Computed properties of PdWS2Se2 (Cm)

This crystal was built from SnMoS2Se2 (Cm; itself made from SnSSe by substitution) by replacing Mo by W, then replacing Sn by Pd.

Method
The DFT code relaxed the cell in rVV10, with the DFT code's soft PAW datasets, plane waves to 420 eV, Gaussian smearing of 0.1 eV.

Computing times, on virtual CPUs of a shared Intel Xeon (Granite Rapids) server
Method | k-points | One run
rVV10 | 11×7×11 | 3.9 min on 2 CPUs
One run is the wall time to compute the 6-atom cell from scratch, at fixed geometry with those k-points, plus any analysis of its bands, orbitals and charges, which differs between methods.

A machine-learned potential finds that this structure, once disturbed, distorts and gains at least 10 meV per atom. The density of states is a broadened average over interpolated bands, and can be 20% or more from the value at the Fermi level itself. The formation energy's elemental references include the S8 molecule. The geometry comes from the rVV10 functional, which tends to make lattice constants too large, by up to about 3%.

Structure
The crystal is monoclinic (Cm). Its primitive cell in JSON:
{"lattice_angstrom": [[0.0, 3.4016, 0.0], [-3.1015, 0.0, 5.366], [3.895, -1.7008, 5.1921]], "species": ["S", "S", "Se", "Se", "W", "Pd"], "fractional": [[0.608, 0.7383, 0.216], [0.1381, 0.2198, 0.2762], [0.3595, 0.6458, 0.719], [0.8795, 0.0925, 0.759], [0.0148, 0.602, 0.0297], [0.5001, 0.2016, 0.0002]]}

Properties
Property | rVV10
Formation energy (eV/atom) | −0.331
Volume per atom (Å³) | 20.98
Density of states at E_F (states/eV per atom) | 0.53

It has no band gap in rVV10.